Computed properties of ZrPt2S6 (P-3m1)

This crystal was derived from ZrPt2Se6 (P-3m1; itself made from PtSe2 by substitution) by replacing Se by S.

How was it computed?
The geometry is from r2SCAN+D3(BJ) (VASP, 450 eV cutoff) under symmetry constraints. Single-point runs followed with the hybrid HSE06 (VASP) and all-electron LDA (FLEUR). Values from rev-vdW-DF2 (VASP) follow a separate relaxation.

Computing times, on virtual CPUs of a shared Intel Xeon server
Method | k-points | One run
r2SCAN+D3(BJ) (VASP) | 11×11×2 | not given
r2SCAN+D3(BJ) (GPAW) | 11×11×2 | 4.4 min on 8 CPUs
rev-vdW-DF2 (VASP) | 11×11×2 | not given
LDA (FLEUR) | 11×11×2 | not given
r2SCAN+rVV10 (VASP) | 11×11×2 | not given
HSE06 (VASP) | 6×6×1 | not given
One run is the wall time to compute the 9-atom cell from scratch, at fixed geometry with those k-points, plus any analysis of its bands, orbitals and charges, which differs between methods.

Spin-orbit coupling is left out of the properties listed below, though the crystal holds Pt. The formation energy's elemental references include the S8 molecule.

Where are the atoms?
The crystal is trigonal, P-3m1 (No. 164), with a = 3.583 Å, c = 16.036 Å. Its sites are S 2d (2/3, 1/3, 0.0925), 2d (1/3, 2/3, 0.2693), 2d (2/3, 1/3, 0.4197); Zr 1a (0, 0, 0); Pt 2c (0, 0, 0.3448). Zr has 6 S at 2.54 Å; Pt has 6 S at 2.39 to 2.40 Å.

What does the calculation predict?
Method | Band gap (eV) | Formation energy (eV/atom) | Volume per atom (Å³)
r2SCAN+D3(BJ) | 0.42 | −0.954 | 19.80
HSE06 | 0.84 | n/a | n/a
rev-vdW-DF2 | 0.14 | −0.888 | 19.61
LDA | 0.22 | n/a | n/a

In r2SCAN+D3(BJ) the gap is indirect; the valence edge is mainly S p; the conduction edge is mainly Zr d. The tight-binding model GFN1-xTB has no result, as it relaxes the crystal to another structure.